Relaxed structures: KAgF4

The amount of O in KAgF4 was varied, by putting it in place of one F atom in cells of 48 and 12 atoms. In each cell the atoms and the lattice relaxed.

KAgF4 (I4/mcm), relaxed in CAM-B3LYP (VASP):
{"group": "I4/mcm", "cell": {"a": 5.863, "c": 11.612}, "sites": [["Ag", "4d", 0, 0.5, 0], ["F", "16l", 0.1651, 0.3349, 0.3857], ["K", "4a", 0, 0, 0.25]]}

O substituting for F in KAgF4 (I4/mcm), 3.12% O, spin-polarized, relaxed in HSE06 (our DFT code):
48
Lattice="6.0168 -6.0168 0 -6.0047 -6.0047 0.0144 0.0086 6.0254 -11.5875" pbc="T T T"
Ag -2.992 0.016 -11.559
F -1.042 -4.051 -10.324
F 3.943 -0.991 -10.271
F 2.017 0.935 -10.271
F -0.953 2.055 -10.266
F 0.973 3.981 -10.25
O 0.859 -2.149 -10.153
F -2.039 -0.95 -10.223
F -3.959 0.969 -10.223
K 0.006 -6 -8.692
K -2.992 -3.003 -8.692
K 3.078 -3.025 -8.65
K -0.016 0.07 -8.65
F 2.079 -0.929 -7.164
F -1.999 -5.007 -7.085
F 0.983 -3.948 -7.144
F -0.94 -2.025 -7.144
F 5.077 -2.02 -7.116
F -3.96 -0.952 -7.119
F -2.029 0.979 -7.09
F 0.988 2.068 -7.116
Ag 0.036 -8.99 -5.77
Ag -2.985 -5.993 -5.785
Ag 3.011 -6.014 -5.776
Ag 0.009 -2.999 -5.808
F 2.038 -6.987 -4.458
F 0.964 -3.974 -4.479
F -0.966 -2.045 -4.479
F 2.034 -0.975 -4.503
F -0.937 -8.032 -4.443
F -2.045 -5.053 -4.422
F 3.967 -5.059 -4.437
F -5.023 -3.945 -4.443
K 0.019 -6.011 -2.865
K -3.002 -2.99 -2.865
K 3.022 -2.993 -2.904
K 0.015 0.013 -2.904
F -0.921 -9.946 -1.444
F -2.029 -6.963 -1.304
F 4.01 -6.948 -1.341
F -3.955 -5.037 -1.304
F 2.077 -5.015 -1.341
F -0.95 -3.959 -1.34
F 0.976 -2.032 -1.325
F 1.047 -7.978 -1.197
Ag -0.019 -9.044 0.005
Ag 3.02 -6.005 -0.016
Ag 0.007 -3.001 -0.003

O substituting for F in KAgF4 (I4/mcm), 3.12% O, spin-polarized, relaxed in PBEsol (our DFT code):
48
Lattice="5.9313 -5.9313 0 -5.9039 -5.9039 0.0036 -0.0102 5.921 -11.5041" pbc="T T T"
Ag -2.954 0.011 -11.489
F -0.981 -3.946 -10.166
O 0.949 -2.016 -10.192
F 3.916 -0.993 -10.168
F 1.972 0.951 -10.168
F -0.975 1.99 -10.175
F 0.968 3.933 -10.171
F -1.985 -0.958 -10.148
F -3.923 0.98 -10.148
K 0.015 -5.909 -8.633
K -2.944 -2.951 -8.633
K 3.014 -2.982 -8.602
K -0.016 0.048 -8.602
F -1.964 -4.93 -7.081
F 0.99 -3.916 -7.105
F -0.951 -1.975 -7.105
F 4.969 -1.981 -7.08
F -3.918 -0.952 -7.097
F 1.995 -0.971 -7.107
F 0.984 2.004 -7.08
F -1.971 0.995 -7.049
Ag 0.014 -2.952 -5.765
Ag 2.96 -0.006 -5.759
Ag 0.031 -8.865 -5.741
Ag 2.97 -5.927 -5.739
F -0.954 -7.903 -4.409
F 1.982 -6.914 -4.427
F 3.927 -4.97 -4.383
F -1.979 -4.945 -4.41
F -4.937 -3.92 -4.409
F 0.98 -3.933 -4.431
F -0.967 -1.985 -4.431
F 1.98 -0.986 -4.434
K 0.011 -5.92 -2.873
K -2.954 -2.955 -2.873
K 2.973 -2.965 -2.868
K 0.001 0.007 -2.868
F -0.958 -9.855 -1.356
F 1.014 -7.883 -1.342
F -1.971 -6.881 -1.322
F 3.945 -6.901 -1.329
F 1.995 -4.951 -1.329
F -3.915 -4.936 -1.322
F -0.962 -3.928 -1.343
F 0.98 -1.985 -1.34
Ag 0.023 -8.874 0
Ag 2.965 -5.932 0
Ag 0.008 -2.958 -0.006

O substituting for F in KAgF4 (I4/mcm), 3.12% O, spin-polarized, relaxed in r2SCAN (our DFT code):
48
Lattice="5.8438 -5.8438 0 -5.8358 -5.8358 0.0473 0.042 5.8858 -11.6291" pbc="T T T"
Ag -2.874 0.048 -11.576
F -1.041 -3.963 -10.387
F -0.991 1.931 -10.38
F 3.883 -0.991 -10.293
F 1.931 0.961 -10.293
F -1.93 -0.952 -10.235
F -3.874 0.992 -10.235
F 0.956 3.878 -10.203
O 0.883 -2.039 -10.141
K 0.01 -5.786 -8.695
K -2.864 -2.912 -8.695
K 3.034 -2.933 -8.668
K -0.011 0.112 -8.668
F 2.052 -0.87 -7.268
F 1.034 -3.836 -7.152
F -0.914 -1.888 -7.152
F -3.796 -0.874 -7.222
F 4.935 -1.875 -7.137
F 1.047 2.013 -7.137
F -1.839 -4.761 -7.003
F -1.847 1.075 -6.988
Ag 0.044 -8.722 -5.756
Ag -2.889 -5.811 -5.777
Ag 2.939 -5.827 -5.776
Ag 0.024 -2.898 -5.812
F 1.886 -6.879 -4.557
F 1.896 -1.026 -4.602
F 0.968 -3.911 -4.479
F -0.989 -1.954 -4.479
F -0.974 -7.782 -4.427
F -4.86 -3.896 -4.427
F -1.995 -4.917 -4.336
F 3.829 -4.936 -4.332
K 0.04 -5.853 -2.863
K -2.931 -2.882 -2.863
K 2.917 -2.881 -2.906
K 0.041 -0.005 -2.906
F -0.886 -9.652 -1.462
F -0.905 -3.827 -1.418
F -1.909 -6.785 -1.283
F 3.952 -6.776 -1.327
F -3.863 -4.831 -1.283
F 1.99 -4.814 -1.327
F 1.041 -1.881 -1.241
F 1.09 -7.675 -1.15
Ag -0.007 -8.773 0.028
Ag 2.929 -5.837 0
Ag 0.004 -2.917 0.003

O substituting for F in KAgF4 (I4/mcm), 12.5% O, spin-polarized, relaxed in HSE06 (our DFT code):
12
Lattice="6.0668 -0.026 -0.022 -0.026 6.0668 -0.022 3.0253 -3.0676 5.7559" pbc="T T T"
F 4.993 1.947 1.213
F 2.037 0.913 1.305
F 3.933 5.057 1.283
O 0.827 3.873 1.417
K 6.03 0.034 2.894
K 3.081 2.984 2.894
F 8.16 -0.979 4.257
F 5.154 -2.06 4.396
F 7.053 2.081 4.374
F 4.062 1.016 4.547
Ag 6.083 -3.057 5.73
Ag 9.055 -0.084 5.717

O substituting for F in KAgF4 (I4/mcm), 12.5% O, spin-polarized, relaxed in PBEsol (our DFT code):
12
Lattice="5.9621 -0.0425 -0.037 -0.0425 5.9621 -0.037 2.967 -3.0377 5.7082" pbc="T T T"
Ag 5.937 2.935 -0.044
F 4.854 1.851 1.151
F 1.953 0.893 1.304
F 3.853 4.913 1.267
O 0.804 3.806 1.439
K 5.907 0.007 2.845
K 3.009 2.904 2.845
F 8.037 -0.97 4.167
F 5.041 -2.024 4.34
F 6.94 1.996 4.303
F 4.029 1.026 4.51
Ag 5.958 -3.049 5.678

O substituting for F in KAgF4 (I4/mcm), 12.5% O, spin-polarized, relaxed in r2SCAN (our DFT code):
12
Lattice="5.8958 -0.0279 -0.0445 -0.0279 5.8958 -0.0445 2.9199 -3.0038 5.7572" pbc="T T T"
F 4.77 1.808 1.101
F 1.905 0.891 1.305
F 3.825 4.839 1.261
O 0.787 3.749 1.465
K 5.821 0.038 2.867
K 3 2.859 2.867
F 7.944 -0.942 4.152
F 6.896 1.982 4.348
F 4.972 -1.961 4.392
F 4.015 1.053 4.597
Ag 5.885 -3.001 5.728
Ag 8.788 -0.098 5.682

O substituting for F in KAgF4 (I4/mcm), 12.5% O, spin-polarized, relaxed in CAM-B3LYP (VASP):
12
Lattice="5.9373 -0.0262 -0.0382 -0.0262 5.9373 -0.0382 2.9456 -3.0179 5.7495" pbc="T T T"
F 4.837 1.855 1.138
F 1.949 0.895 1.299
F 3.851 4.904 1.261
O 0.797 3.779 1.439
K 5.878 0.036 2.872
K 3.018 2.896 2.872
F 7.984 -0.962 4.18
F 5.022 -1.989 4.392
F 6.93 2.014 4.354
F 4.018 1.036 4.582
Ag 5.938 -3.008 5.721
Ag 8.847 -0.098 5.678
